Computed properties of In5GaAs3P3 (Pm)

This crystal was built from In5GaP6 (Pm; itself made from InP by substitution) by replacing 50% of the P by As in an ordered pattern.

How was it computed?
We optimised the atoms and lattice with plane-wave LDA in VASP, keeping the symmetry. We then ran the hybrid HSE06@PBE (GPAW) on the result. For comparison we relaxed it with the machine-learned potential MACE-MPA-0+D3(BJ).

Computing times, on virtual CPUs of a shared server
Method | k-points | One run
LDA (VASP) | 4×7×3 | not given
r2SCAN (GPAW) | 4×7×3 | 13 min on 8 CPUs
HSE06@PBE (GPAW) | 2×4×2 | 2.8 min on 4 CPUs
MACE-MPA-0+D3(BJ) | n/a | under 1 s on 1 CPU
One run is the wall time to compute the 12-atom cell from scratch, at fixed geometry with those k-points, plus any analysis of its bands, orbitals and charges, which differs between methods.

The formation energy's elemental references include orthorhombic P.

What does the calculation predict?
Band gap (eV): LDA gives 0.13, HSE06@PBE gives 0.96
Formation energy (eV/atom): LDA gives −0.219, MACE-MPA-0+D3(BJ) gives −0.201
Volume per atom (Å³): LDA gives 25.18, MACE-MPA-0+D3(BJ) gives 26.26
Bulk modulus (GPa): MACE-MPA-0+D3(BJ) gives 66

The LDA gap is so narrow that the bands may be crossed or inverted. The tight-binding model GFN1-xTB has no result, as it failed a test of convergence.

What is known of its stability?
At 0 K, MACE-MPA-0+D3(BJ) finds no imaginary vibration in a supercell of 24 atoms. Its LDA energy of mixing from In5GaP6 and In5GaAs6 in the Pm structure is +6 meV/atom.

Where are the atoms?
The crystal is monoclinic (Pm). Its primitive cell in fractional coordinates:
a, b, c = 7.18, 4.147, 10.147 Å; α, β, γ = 90°, 90.15°, 90°
P 0.5153 0.5 0.2534
P 0.8332 0.5 0.569
P 0.1657 0.5 0.9211
As 0.9855 0 0.2605
As 0.6697 0 0.9112
As 0.3307 0 0.5844
Ga 0.8273 0.5 0.336
In 0.0034 0 0.0048
In 0.4992 0.5 0.0026
In 0.3388 0 0.3301
In 0.1568 0.5 0.6707
In 0.6743 0 0.6562